Relaxed structures: In2BAs3

Films of In2BAs3 with (100) faces were cut to different thicknesses. Each has the bulk's composition, and bare surfaces. Indices refer to the conventional cell of the ordered crystal (Imm2). The in-plane lattice was held at the bulk's, and all atoms relaxed.

The (100) surface of In2BAs3 (Imm2), 3.9 Å film, relaxed in PBEsol:
12
Lattice="11.9011 0 0 0 5.7838 0 0 0 14.9557" pbc="T T F"
As 4.322 3.342 6.282
As 7.579 3.342 6.282
As 0 2.676 6.373
B 5.951 4.144 7.184
In 2.001 4.093 7.254
In 9.9 4.093 7.254
In 3.95 1.201 7.701
In 7.951 1.201 7.701
B 0 1.252 7.772
As 5.951 5.568 8.583
As 1.628 0.45 8.674
As 10.273 0.45 8.674

The (100) surface of In2BAs3 (Imm2), 5.9 Å film, relaxed in PBEsol:
18
Lattice="11.9011 0 0 0 5.7838 0 0 0 16.9114" pbc="T T F"
As 4.371 3.125 6.198
As 7.53 3.125 6.198
As 0 2.441 6.488
In 2.011 4.125 6.789
In 9.89 4.125 6.789
B 5.951 4.103 6.993
As 1.713 0.414 8.456
As 10.188 0.414 8.456
B 0 1.65 8.456
In 4.038 1.687 8.456
In 7.863 1.687 8.456
As 5.951 5.56 8.456
B 5.951 4.103 9.918
In 2.011 4.125 10.122
In 9.89 4.125 10.122
As 0 2.441 10.424
As 4.371 3.125 10.713
As 7.53 3.125 10.713

The (100) surface of In2BAs3 (Imm2), 7.8 Å film, relaxed in PBEsol:
24
Lattice="11.9011 0 0 0 5.7838 0 0 0 18.8672" pbc="T T F"
As 4.394 3.153 6.21
As 7.508 3.153 6.21
As 0 2.42 6.519
In 2.015 4.045 6.908
In 9.886 4.045 6.908
B 5.951 4.076 7.116
In 4.045 1.588 8.338
In 7.856 1.588 8.338
As 1.711 0.351 8.431
As 10.19 0.351 8.431
B 0 1.539 8.42
As 5.951 5.501 8.592
As 0 2.609 10.275
As 4.239 3.243 10.437
As 7.662 3.243 10.437
B 5.951 4.431 10.447
In 1.906 4.48 10.529
In 9.995 4.48 10.529
B 0 1.184 11.751
In 3.936 1.153 11.959
In 7.965 1.153 11.959
As 5.951 5.312 12.348
As 1.557 0.261 12.657
As 10.344 0.261 12.657

The (100) surface of In2BAs3 (Imm2), 9.8 Å film, relaxed in PBEsol:
30
Lattice="11.9011 0 0 0 5.7838 0 0 0 20.8229" pbc="T T F"
As 4.382 3.139 6.191
As 7.519 3.139 6.191
As 0 2.393 6.654
In 2.019 4.03 6.931
In 9.882 4.03 6.931
B 5.951 4.028 7.107
In 4.073 1.554 8.319
In 7.828 1.554 8.319
As 1.72 0.364 8.412
As 10.181 0.364 8.412
B 0 1.535 8.579
As 5.951 5.46 8.581
As 0 2.616 10.411
As 4.276 3.143 10.411
As 7.625 3.143 10.411
In 1.98 4.428 10.411
B 5.951 4.37 10.411
In 9.921 4.428 10.411
B 0 1.535 12.244
As 5.951 5.46 12.242
As 1.72 0.364 12.411
As 10.181 0.364 12.411
In 4.073 1.554 12.504
In 7.828 1.554 12.504
B 5.951 4.028 13.716
In 2.019 4.03 13.892
In 9.882 4.03 13.892
As 0 2.393 14.168
As 4.382 3.139 14.632
As 7.519 3.139 14.632
